Relaxed structures: CdIn2O4

One point defect at a time was put into CdIn2O4: Cd vacancy; In-on-Cd antisite; In vacancy. The perfect cell has 28 atoms. Its lattice was held, and the atoms relaxed.

A neutral Cd vacancy in CdIn2O4 (Fd-3m), 28-atom cell, spin-polarized, relaxed in PBEsol (GPAW):
{"group": "P-4m2", "cell": {"a": 6.492, "c": 9.181}, "sites": [["Cd", "1c", 0.5, 0.5, 0.5], ["Cd", "2g", 0, 0.5, 0.7524], ["In", "4j", 0, 0.2512, 0.3764], ["In", "4k", 0.2547, 0.5, 0.1263], ["O", "4j", 0, 0.2239, 0.6133], ["O", "4j", 0, 0.2923, 0.1411], ["O", "4k", 0.2258, 0.5, 0.365], ["O", "4k", 0.2769, 0.5, 0.8873]]}

A neutral In-on-Cd antisite in CdIn2O4 (Fd-3m), 28-atom cell, relaxed in PBEsol (GPAW):
{"group": "P-4m2", "cell": {"a": 6.492, "c": 9.181}, "sites": [["Cd", "1c", 0.5, 0.5, 0.5], ["Cd", "2g", 0, 0.5, 0.7493], ["In", "1a", 0, 0, 0], ["In", "4j", 0, 0.2497, 0.3758], ["In", "4k", 0.2518, 0.5, 0.1245], ["O", "4j", 0, 0.2238, 0.6128], ["O", "4j", 0, 0.268, 0.1323], ["O", "4k", 0.2229, 0.5, 0.3597], ["O", "4k", 0.2747, 0.5, 0.8882]]}

A neutral In vacancy in CdIn2O4 (Fd-3m), 28-atom cell, spin-polarized, relaxed in PBEsol (GPAW):
{"group": "P2/m", "cell": {"a": 6.492, "b": 6.492, "c": 9.181, "beta": 90.0}, "sites": [["Cd", "2m", 0.2523, 0, 0.8751], ["Cd", "2n", 0.2544, 0.5, 0.6324], ["In", "1b", 0, 0.5, 0], ["In", "1e", 0.5, 0.5, 0], ["In", "1g", 0.5, 0, 0.5], ["In", "4o", 0.2459, 0.2481, 0.2523], ["O", "2m", 0.0333, 0, 0.2413], ["O", "2m", 0.4743, 0, 0.2608], ["O", "2n", 0.0232, 0.5, 0.2383], ["O", "2n", 0.4705, 0.5, 0.2325], ["O", "4o", 0.2499, 0.2769, 0.0121], ["O", "4o", 0.285, 0.2455, 0.4846]]}
